Relaxed structures: TiC

In TiC, every C atom was replaced by B, N or Si. Each began in the structure of TiC, and the atoms and the lattice relaxed within its symmetry.

TiB (Fm-3m), relaxed in PBEsol (VASP):
{"group": "Fm-3m", "cell": {"a": 4.49}, "sites": [["B", "4b", 0, 0, 0.5], ["Ti", "4a", 0, 0, 0]]}

TiB (Fm-3m), relaxed in LDA (GPAW):
{"group": "Fm-3m", "cell": {"a": 4.457}, "sites": [["B", "4b", 0, 0, 0.5], ["Ti", "4a", 0, 0, 0]]}

TiB (Fm-3m), relaxed in optB88-vdW (CP2K):
{"group": "Fm-3m", "cell": {"a": 4.535}, "sites": [["B", "4b", 0, 0, 0.5], ["Ti", "4a", 0, 0, 0]]}

TiSi (Fm-3m), relaxed in PBEsol (VASP):
{"group": "Fm-3m", "cell": {"a": 5.039}, "sites": [["Si", "4b", 0, 0, 0.5], ["Ti", "4a", 0, 0, 0]]}

TiSi (Fm-3m), relaxed in LDA (GPAW):
{"group": "Fm-3m", "cell": {"a": 5.0}, "sites": [["Si", "4b", 0, 0, 0.5], ["Ti", "4a", 0, 0, 0]]}

TiSi (Fm-3m), relaxed in optB88-vdW (CP2K):
{"group": "Fm-3m", "cell": {"a": 5.1}, "sites": [["Si", "4b", 0, 0, 0.5], ["Ti", "4a", 0, 0, 0]]}

TiN (Fm-3m), held on the lattice of TiC, relaxed in PBEsol (VASP):
{"group": "Fm-3m", "cell": {"a": 4.295}, "sites": [["N", "4b", 0, 0, 0.5], ["Ti", "4a", 0, 0, 0]]}

TiN (Fm-3m), held on the lattice of TiC, relaxed in LDA (GPAW):
{"group": "Fm-3m", "cell": {"a": 4.266}, "sites": [["N", "4b", 0, 0, 0.5], ["Ti", "4a", 0, 0, 0]]}

TiN (Fm-3m), held on the lattice of TiC, relaxed in optB88-vdW (CP2K):
{"group": "Fm-3m", "cell": {"a": 4.338}, "sites": [["N", "4b", 0, 0, 0.5], ["Ti", "4a", 0, 0, 0]]}
